Computed properties of SrPdAs2 (P4/nmm)

This crystal was built from SrNiAs2 (P4/nmm) by replacing Ni by Pd.

Structure relaxed by r2SCAN in our DFT code. Relaxed separately: the hybrid HSE06 (our DFT code), PBEsol (our DFT code) and the machine-learned potential MACE-MPA-0.

Computing times, on virtual CPUs of a shared AMD EPYC server
Method | k-points | One run
r2SCAN (our DFT code) | 9×9×4 | 60 s on 1 CPU
r2SCAN (VASP) | 9×9×4 | not given
PBEsol (our DFT code) | 9×9×4 | 44 s on 1 CPU
r2SCAN+rVV10 (our DFT code) | 9×9×4 | 38 s on 1 CPU
N12-SX (VASP) | 8×8×4 | not given
HSE06 (our DFT code) | 7×7×3 | 43 s on 4 CPUs
MACE-MPA-0 | n/a | under 1 s on 1 CPU
PBEsol+DMFT (w2dynamics) | 8×8×4 | not given
One run is the wall time to compute the 8-atom cell from scratch, at fixed geometry with those k-points, plus any analysis of its bands, orbitals and charges, which differs between methods. N12-SX (VASP) takes its exact exchange from every second k-point along each axis. DMFT's k-points and times are for primitive cells, which can have fewer atoms, and one run covers its bands and all the iterations of its loop.

A machine-learned potential finds that this structure, once disturbed, distorts and gains at least 42 meV per atom. HSE06 tends to make a metal's bands too wide and its moments too large, so a GGA is often nearer to measurement. The density of states is a broadened average over interpolated bands, and can be 20% or more from the value at the Fermi level itself.

Formation energy (eV/atom): r2SCAN gives −0.765, HSE06 gives −0.743, PBEsol gives −0.689, MACE-MPA-0 gives −0.703
Volume per atom (Å³): r2SCAN gives 22.98, HSE06 gives 23.07, PBEsol gives 22.00, MACE-MPA-0 gives 23.03
Density of states at E_F (states/eV per atom): r2SCAN gives 0.56, HSE06 gives 0.43, PBEsol gives 0.62
Highest phonon at Γ (cm⁻¹): PBEsol gives 201, MACE-MPA-0 gives 179

It has no band gap in r2SCAN, and the states at the Fermi level are mainly As p and Pd d. It has none in N12-SX or HSE06 either. Dynamical mean-field theory (PBEsol+DMFT in w2dynamics; U = 5.1 eV and J = 0.7 eV on Pd d; a static U of 2 eV on As p) describes the paramagnet at 600 K. Such results depend on U and J, and some true Mott insulators stay metals. The paramagnet is a Fermi liquid. It has a mass enhancement of 1.0 and no large unscreened d moment.

At 0 K, PBEsol finds it unstable, with imaginary vibration at the zone centre (down to 185i cm⁻¹).

The crystal is tetragonal (P4/nmm). Its primitive cell in POSCAR format:
SrPdAs2
1.0
4.1891 0 0
0 4.1891 0
0 0 10.4763
Pd As Sr
2 4 2
Direct
0 0 0
0.5 0.5 0
0 0 0.5
0.5 0.5 0.5
0.5 0 0.8697
0 0.5 0.1303
0.5 0 0.2709
0 0.5 0.7291